Relaxed structures: Ba3SrAu2O

A uniaxial stress strained Ba3SrAu2O along [010]. Positive strain is tensile. Indices refer to the conventional cell of the ordered crystal (C2/m). On the tetragonal axes of the simpler crystal in which Sr and Ba aren't told apart, [010] is of the type <001>. The atoms and the rest of the lattice relaxed, so that the only stress is the imposed one.

Ba3SrAu2O (C2/m), relaxed in r2SCAN (VASP):
{"group": "C2/m", "cell": {"a": 7.295, "b": 16.903, "c": 4.985, "beta": 133.07}, "sites": [["Au", "4g", 0, 0.3697, 0], ["Ba", "2d", 0, 0.5, 0.5], ["Ba", "4g", 0, 0.1748, 0], ["O", "2a", 0, 0, 0], ["Sr", "2c", 0, 0, 0.5]]}

Ba3SrAu2O (started in C2/m), relaxed in PBEsol (GPAW) (doubtful: it relaxed to a cell whose proportions differ from the given one's by over 8%):
{"group": "Immm", "cell": {"a": 4.9, "b": 5.285, "c": 16.797}, "sites": [["Au", "4i", 0, 0, 0.3691], ["Ba", "2d", 0, 0.5, 0], ["Ba", "4i", 0, 0, 0.175], ["O", "2a", 0, 0, 0], ["Sr", "2b", 0, 0.5, 0.5]]}

Ba3SrAu2O (C2/m), -1% uniaxial strain along [010], relaxed in r2SCAN (VASP):
{"group": "C2/m", "cell": {"a": 7.32, "b": 16.733, "c": 4.995, "beta": 133.01}, "sites": [["Au", "4g", 0, 0.3701, 0], ["Ba", "2d", 0, 0.5, 0.5], ["Ba", "4g", 0, 0.1747, 0], ["O", "2a", 0, 0, 0], ["Sr", "2c", 0, 0, 0.5]]}

Ba3SrAu2O (C2/m), -1% uniaxial strain along [010], relaxed in PBEsol (GPAW) (doubtful: it relaxed to a cell whose proportions differ from the given one's by over 8%):
{"group": "C2/m", "cell": {"a": 7.23, "b": 16.618, "c": 4.913, "beta": 132.79}, "sites": [["Au", "4g", 0, 0.3696, 0], ["Ba", "2d", 0, 0.5, 0.5], ["Ba", "4g", 0, 0.1749, 0], ["O", "2a", 0, 0, 0], ["Sr", "2c", 0, 0, 0.5]]}

Ba3SrAu2O (C2/m), -0.5% uniaxial strain along [010], relaxed in r2SCAN (VASP):
{"group": "C2/m", "cell": {"a": 7.307, "b": 16.818, "c": 4.99, "beta": 133.04}, "sites": [["Au", "4g", 0, 0.3699, 0], ["Ba", "2d", 0, 0.5, 0.5], ["Ba", "4g", 0, 0.1747, 0], ["O", "2a", 0, 0, 0], ["Sr", "2c", 0, 0, 0.5]]}

Ba3SrAu2O (C2/m), -0.5% uniaxial strain along [010], relaxed in PBEsol (GPAW) (doubtful: it relaxed to a cell whose proportions differ from the given one's by over 8%):
{"group": "C2/m", "cell": {"a": 7.219, "b": 16.702, "c": 4.907, "beta": 132.81}, "sites": [["Au", "4g", 0, 0.3694, 0], ["Ba", "2d", 0, 0.5, 0.5], ["Ba", "4g", 0, 0.175, 0], ["O", "2a", 0, 0, 0], ["Sr", "2c", 0, 0, 0.5]]}

Ba3SrAu2O (C2/m), +0.5% uniaxial strain along [010], relaxed in r2SCAN (VASP):
{"group": "C2/m", "cell": {"a": 7.284, "b": 16.987, "c": 4.979, "beta": 133.1}, "sites": [["Au", "4g", 0, 0.3695, 0], ["Ba", "2d", 0, 0.5, 0.5], ["Ba", "4g", 0, 0.1748, 0], ["O", "2a", 0, 0, 0], ["Sr", "2c", 0, 0, 0.5]]}

Ba3SrAu2O (C2/m), +0.5% uniaxial strain along [010], relaxed in PBEsol (GPAW) (doubtful: it relaxed to a cell whose proportions differ from the given one's by over 8%):
{"group": "C2/m", "cell": {"a": 7.197, "b": 16.87, "c": 4.895, "beta": 132.84}, "sites": [["Au", "4g", 0, 0.369, 0], ["Ba", "2d", 0, 0.5, 0.5], ["Ba", "4g", 0, 0.1751, 0], ["O", "2a", 0, 0, 0], ["Sr", "2c", 0, 0, 0.5]]}

Ba3SrAu2O (C2/m), +1% uniaxial strain along [010], relaxed in r2SCAN (VASP):
{"group": "C2/m", "cell": {"a": 7.272, "b": 17.071, "c": 4.974, "beta": 133.12}, "sites": [["Au", "4g", 0, 0.3694, 0], ["Ba", "2d", 0, 0.5, 0.5], ["Ba", "4g", 0, 0.1748, 0], ["O", "2a", 0, 0, 0], ["Sr", "2c", 0, 0, 0.5]]}

Ba3SrAu2O (C2/m), +1% uniaxial strain along [010], relaxed in PBEsol (GPAW) (doubtful: it relaxed to a cell whose proportions differ from the given one's by over 8%):
{"group": "C2/m", "cell": {"a": 7.186, "b": 16.954, "c": 4.89, "beta": 132.85}, "sites": [["Au", "4g", 0, 0.3688, 0], ["Ba", "2d", 0, 0.5, 0.5], ["Ba", "4g", 0, 0.1751, 0], ["O", "2a", 0, 0, 0], ["Sr", "2c", 0, 0, 0.5]]}

Ba3SrAu2O (C2/m), +1% uniaxial strain along [010], other dimensions held, relaxed in r2SCAN (VASP):
{"group": "C2/m", "cell": {"a": 7.296, "b": 17.071, "c": 4.983, "beta": 133.05}, "sites": [["Au", "4g", 0, 0.3696, 0], ["Ba", "2d", 0, 0.5, 0.5], ["Ba", "4g", 0, 0.1747, 0], ["O", "2a", 0, 0, 0], ["Sr", "2c", 0, 0, 0.5]]}

Ba3SrAu2O (C2/m), +1% uniaxial strain along [010], other dimensions held, relaxed in PBEsol (GPAW) (doubtful: it relaxed to a cell whose proportions differ from the given one's by over 8%):
{"group": "C2/m", "cell": {"a": 7.21, "b": 16.954, "c": 4.901, "beta": 132.81}, "sites": [["Au", "4g", 0, 0.369, 0], ["Ba", "2d", 0, 0.5, 0.5], ["Ba", "4g", 0, 0.175, 0], ["O", "2a", 0, 0, 0], ["Sr", "2c", 0, 0, 0.5]]}
